Relaxed structures: Fe2Pt2PdMn2Ni

In Fe2Pt2PdMn2Ni, every Fe atom was replaced by Co or Ru. Each began in the structure of Fe2Pt2PdMn2Ni, and the atoms and the lattice relaxed within its symmetry.

Fe2Pt2PdMn2Ni (C2/m), spin-polarized, relaxed in r2SCAN+rVV10:
{"group": "C2/m", "cell": {"a": 7.879, "b": 7.085, "c": 5.57, "beta": 134.86}, "sites": [["Fe", "4e", 0.25, 0.25, 0], ["Mn", "4f", 0.25, 0.25, 0.5], ["Ni", "2d", 0, 0.5, 0.5], ["Pd", "2a", 0, 0, 0], ["Pt", "2b", 0, 0.5, 0], ["Pt", "2c", 0, 0, 0.5]]}

Fe2Pt2PdMn2Ni (C2/m), spin-polarized, relaxed in HSE06 (doubtful: it relaxed to a cell whose proportions differ from the given one's by over 8%):
{"group": "C2/m", "cell": {"a": 8.249, "b": 6.758, "c": 5.842, "beta": 134.53}, "sites": [["Fe", "4f", 0.25, 0.25, 0.5], ["Mn", "4e", 0.25, 0.25, 0], ["Ni", "2c", 0, 0, 0.5], ["Pd", "2a", 0, 0, 0], ["Pt", "2b", 0, 0.5, 0], ["Pt", "2d", 0, 0.5, 0.5]]}

Co2Pt2PdMn2Ni (C2/m), spin-polarized, relaxed in PBEsol:
{"group": "C2/m", "cell": {"a": 7.443, "b": 7.329, "c": 5.266, "beta": 134.87}, "sites": [["Co", "4f", 0.25, 0.25, 0.5], ["Mn", "4e", 0.25, 0.25, 0], ["Ni", "2d", 0, 0.5, 0.5], ["Pd", "2a", 0, 0, 0], ["Pt", "2b", 0, 0.5, 0], ["Pt", "2c", 0, 0, 0.5]]}

Co2Pt2PdMn2Ni (C2/m), spin-polarized, relaxed in r2SCAN+rVV10:
{"group": "C2/m", "cell": {"a": 7.695, "b": 7.239, "c": 5.433, "beta": 134.9}, "sites": [["Co", "4e", 0.25, 0.25, 0], ["Mn", "4f", 0.25, 0.25, 0.5], ["Ni", "2d", 0, 0.5, 0.5], ["Pd", "2a", 0, 0, 0], ["Pt", "2b", 0, 0.5, 0], ["Pt", "2c", 0, 0, 0.5]]}

Ru2Pt2PdMn2Ni (C2/m), spin-polarized, relaxed in PBEsol:
{"group": "C2/m", "cell": {"a": 7.406, "b": 7.657, "c": 5.263, "beta": 134.5}, "sites": [["Mn", "4e", 0.25, 0.25, 0], ["Ni", "2d", 0, 0.5, 0.5], ["Pd", "2a", 0, 0, 0], ["Pt", "2b", 0, 0.5, 0], ["Pt", "2c", 0, 0, 0.5], ["Ru", "4f", 0.25, 0.25, 0.5]]}

Ru2Pt2PdMn2Ni (C2/m), spin-polarized, relaxed in r2SCAN+rVV10 (doubtful):
{"group": "C2/m", "cell": {"a": 7.485, "b": 7.674, "c": 5.33, "beta": 134.38}, "sites": [["Mn", "4e", 0.25, 0.25, 0], ["Ni", "2d", 0, 0.5, 0.5], ["Pd", "2a", 0, 0, 0], ["Pt", "2b", 0, 0.5, 0], ["Pt", "2c", 0, 0, 0.5], ["Ru", "4f", 0.25, 0.25, 0.5]]}

Ru2Pt2PdMn2Ni (C2/m), held on the lattice of Fe2Pt2PdMn2Ni, spin-polarized, relaxed in r2SCAN:
{"group": "C2/m", "cell": {"a": 7.914, "b": 7.107, "c": 5.594, "beta": 134.87}, "sites": [["Mn", "4f", 0.25, 0.25, 0.5], ["Ni", "2d", 0, 0.5, 0.5], ["Pd", "2a", 0, 0, 0], ["Pt", "2b", 0, 0.5, 0], ["Pt", "2c", 0, 0, 0.5], ["Ru", "4e", 0.25, 0.25, 0]]}

Ru2Pt2PdMn2Ni (C2/m), held on the lattice of Fe2Pt2PdMn2Ni, spin-polarized, relaxed in PBEsol:
{"group": "C2/m", "cell": {"a": 7.551, "b": 7.279, "c": 5.356, "beta": 134.77}, "sites": [["Mn", "4e", 0.25, 0.25, 0], ["Ni", "2d", 0, 0.5, 0.5], ["Pd", "2a", 0, 0, 0], ["Pt", "2b", 0, 0.5, 0], ["Pt", "2c", 0, 0, 0.5], ["Ru", "4f", 0.25, 0.25, 0.5]]}

Ru2Pt2PdMn2Ni (C2/m), held on the lattice of Fe2Pt2PdMn2Ni, spin-polarized, relaxed in r2SCAN+rVV10 (doubtful):
{"group": "C2/m", "cell": {"a": 7.879, "b": 7.085, "c": 5.569, "beta": 134.87}, "sites": [["Mn", "4f", 0.25, 0.25, 0.5], ["Ni", "2d", 0, 0.5, 0.5], ["Pd", "2a", 0, 0, 0], ["Pt", "2b", 0, 0.5, 0], ["Pt", "2c", 0, 0, 0.5], ["Ru", "4e", 0.25, 0.25, 0]]}
